Crystal record: MgBePb2As4 (I-4)

This crystal was derived from MgBeSi2As4 (I-4) by replacing Si by Pb.

Structure relaxed by r2SCAN in our DFT code. Relaxed separately: the hybrid HSE06 (our DFT code), PBEsol (our DFT code) and r2SCAN+rVV10+SOC (our DFT code).

Computing times, on virtual CPUs of a shared AMD EPYC server
Method | k-points | One run
r2SCAN (our DFT code) | 7×7×7 | 1.7 min on 1 CPU
r2SCAN (VASP) | 7×7×7 | not given
PBEsol (our DFT code) | 7×7×7 | 85 s on 1 CPU
r2SCAN+rVV10+SOC (our DFT code) | 7×7×7 | 1.9 min on 2 CPUs
HSE06 (our DFT code) | 3×3×3 | 71 s on 1 CPU
HISS (our DFT code) | 3×3×3 | 73 s on 1 CPU
One run is the wall time to compute the 8-atom cell from scratch, at fixed geometry with those k-points, plus any analysis of its bands, orbitals and charges, which differs between methods. Semilocal runs correct the energies, forces and stresses of HSE06 (our DFT code) and HISS (our DFT code) for a coarse k-mesh, and a single run's time leaves them out.

The HSE06 k-mesh is coarse, which can put its gap about 0.1 eV off.

Property | Method and value
Band gap (eV) | r2SCAN gives 0.06, HSE06 gives 0.38, PBEsol gives 0.00, r2SCAN+rVV10+SOC gives 0.00
Formation energy (eV/atom) | r2SCAN gives −0.180, HSE06 gives −0.148, PBEsol gives −0.033, r2SCAN+rVV10+SOC gives −0.138
Volume per atom (Å³) | r2SCAN gives 26.13, HSE06 gives 25.96, PBEsol gives 25.79, r2SCAN+rVV10+SOC gives 25.70
Bulk modulus (GPa) | PBEsol gives 52
Harmonic-mean electron mass (m_e) | HSE06 gives 0.043
Harmonic-mean hole mass (m_e) | HSE06 gives 0.09
Shear modulus (GPa) | PBEsol gives 23
Debye temperature from elasticity (K) | PBEsol gives 221
Highest TO phonon at Γ (cm⁻¹) | r2SCAN gives 486, PBEsol gives 504

The r2SCAN gap is so narrow that the bands may be crossed or inverted. The hybrid HISS in our DFT code disagrees on the band gap, giving 0.70 eV. The machine-learned potential SevenNet-l3i5 disagrees on the Debye temperature from elasticity, giving 162 K.

At 0 K, r2SCAN finds no imaginary vibration at the zone centre.

Tetragonal, I-4 (No. 82), with a = 5.885 Å, c = 12.073 Å
Be 2d (1/2, 0, 1/4)
Mg 2a (0, 0, 0)
Pb 2b (0, 0, 1/2), 2c (0, 1/2, 1/4)
As 8g (0.275, 0.207, 0.1343)

Mg has 4 As at 2.59 Å; Be has 4 As at 2.28 Å.